Relaxed structures: MgZnTe2

One point defect at a time was put into MgZnTe2: Zn vacancy; Te vacancy (next to 1 Mg and 3 Zn). The perfect cell has 32 atoms. Its lattice was held, and the atoms relaxed.

MgZnTe2 (Pnma), relaxed in r2SCAN:
{"group": "Pnma", "cell": {"a": 11.241, "b": 4.458, "c": 11.565}, "sites": [["Mg", "4c", 0.038, 0.75, 0.1252], ["Te", "4c", 0.0236, 0.25, 0.6427], ["Te", "4c", 0.1535, 0.25, 0.0366], ["Zn", "4c", 0.1144, 0.75, 0.5495]]}

MgZnTe2 (Pnma), relaxed in PBEsol:
{"group": "Pnma", "cell": {"a": 11.199, "b": 4.422, "c": 11.535}, "sites": [["Mg", "4c", 0.0373, 0.75, 0.1268], ["Te", "4c", 0.0241, 0.25, 0.6408], ["Te", "4c", 0.1531, 0.25, 0.0361], ["Zn", "4c", 0.1155, 0.75, 0.5488]]}

A neutral Zn vacancy in MgZnTe2 (Pnma), 32-atom cell, spin-polarized, relaxed in r2SCAN:
31
Lattice="0 -8.9153 0 11.2412 0 0 0 4.4577 11.565" pbc="T T T"
Te 9.367 -7.801 0.33
Te 9.593 -3.343 0.422
Zn 6.99 -3.343 0.528
Mg 10.756 -5.681 1.434
Mg 10.756 -1.005 1.434
Te 6.034 -5.558 1.625
Te 6.034 -1.129 1.625
Te 0.226 -5.581 4.132
Te 0.226 -1.106 4.132
Mg 5.199 -5.552 4.278
Mg 5.199 -1.135 4.278
Zn 1.244 -3.343 5.195
Zn 1.271 1.114 5.209
Te 3.867 -3.343 5.343
Te 3.893 1.114 5.28
Te 7.333 -5.571 6.207
Te 7.333 -1.115 6.207
Zn 9.952 -5.567 6.383
Zn 9.952 -1.119 6.383
Mg 6.031 -3.343 7.205
Mg 6.002 1.114 7.199
Te 10.992 -3.343 7.459
Te 10.99 1.114 7.455
Te 5.088 -3.343 9.846
Te 5.373 1.114 9.911
Mg 0.506 1.114 10.135
Mg 0.382 -3.343 10.196
Zn 4.404 -1.085 11.129
Zn 4.404 3.314 11.129
Te 1.77 -1.13 11.195
Te 1.77 3.359 11.195

A neutral Zn vacancy in MgZnTe2 (Pnma), 32-atom cell, spin-polarized, relaxed in PBEsol (doubtful):
31
Lattice="0 -8.8444 0 11.199 0 0 0 4.4222 11.5353" pbc="T T T"
Te 9.322 -7.739 0.354
Te 9.532 -3.317 0.427
Zn 6.91 -3.317 0.581
Te 6.129 -5.658 1.54
Mg 10.696 -5.628 1.495
Te 6.129 -0.975 1.54
Mg 10.696 -1.006 1.495
Te 0.212 -5.541 4.186
Mg 5.233 -5.549 4.164
Te 0.212 -1.093 4.186
Mg 5.233 -1.084 4.164
Te 3.874 -3.317 5.126
Zn 1.271 -3.317 5.197
Zn 1.287 1.106 5.242
Te 3.893 1.106 5.273
Te 7.29 -5.533 6.179
Te 7.29 -1.1 6.179
Zn 9.887 -5.518 6.402
Zn 9.887 -1.115 6.402
Mg 5.897 -3.317 7.11
Mg 5.961 1.106 7.228
Te 10.976 -3.317 7.448
Te 10.951 1.106 7.458
Te 4.893 -3.317 9.674
Te 5.306 1.106 9.936
Mg 0.527 1.106 10.144
Mg 0.414 -3.317 10.191
Zn 4.424 -1.155 11.079
Zn 4.424 3.366 11.079
Te 1.769 -1.124 11.263
Te 1.769 3.335 11.263

A neutral Te vacancy (next to 1 Mg and 3 Zn) in MgZnTe2 (Pnma), 32-atom cell, relaxed in r2SCAN:
31
Lattice="0 -8.9153 0 11.2412 0 0 0 4.4577 11.565" pbc="T T T"
Te 9.512 -7.739 0.436
Te 9.492 -3.35 0.463
Zn 6.896 -7.825 0.596
Zn 6.84 -3.334 0.604
Mg 10.89 -1.063 1.296
Te 5.939 -5.585 1.732
Mg 10.71 -5.565 1.686
Te 5.788 -1.117 1.65
Te 0.251 -1.083 3.987
Mg 5.233 -5.617 4.448
Te 0.121 -5.502 4.39
Mg 5.15 -1.153 4.389
Zn 1.392 1.162 4.508
Te 3.853 -3.395 5.412
Te 3.813 1.087 5.36
Zn 1.223 -3.16 5.464
Te 7.354 -1.118 6.128
Zn 9.771 1.97 6.118
Te 7.4 -5.631 6.293
Zn 10.05 -0.387 6.46
Mg 6.103 -3.322 7.212
Mg 6.035 1.052 7.208
Te 10.913 -2.657 7.497
Te 5.372 -3.338 9.919
Te 5.332 1.084 9.917
Mg 0.385 -3.119 10.068
Mg 0.504 0.947 10.44
Te 1.666 3.383 10.774
Zn 4.305 3.341 10.934
Zn 4.397 -1.132 11.073
Te 1.798 -1.184 11.514

A neutral Te vacancy (next to 1 Mg and 3 Zn) in MgZnTe2 (Pnma), 32-atom cell, relaxed in PBEsol:
31
Lattice="0 -8.8444 0 11.199 0 0 0 4.4222 11.5353" pbc="T T T"
Te 9.48 -7.667 0.423
Te 9.459 -3.314 0.492
Zn 6.881 -7.76 0.586
Zn 6.828 -3.308 0.591
Mg 10.87 -1.038 1.315
Te 5.772 -1.106 1.621
Te 5.914 -5.539 1.704
Mg 10.683 -5.522 1.701
Te 0.237 -1.078 4.022
Mg 5.229 -5.569 4.423
Te 0.126 -5.448 4.405
Mg 5.143 -1.143 4.357
Zn 1.39 1.157 4.522
Te 3.809 1.078 5.344
Te 3.844 -3.363 5.413
Zn 1.231 -3.143 5.465
Te 7.343 -1.099 6.098
Zn 9.734 1.95 6.106
Te 7.388 -5.57 6.265
Zn 10.011 -0.405 6.424
Mg 6.081 -3.282 7.21
Mg 6.018 1.056 7.194
Te 10.8 -2.696 7.439
Te 5.348 -3.311 9.911
Te 5.313 1.078 9.904
Mg 0.37 -3.096 10.006
Mg 0.476 0.93 10.392
Te 1.656 3.357 10.76
Zn 4.276 3.312 10.909
Zn 4.364 -1.119 11.044
Te 1.782 -1.191 11.473
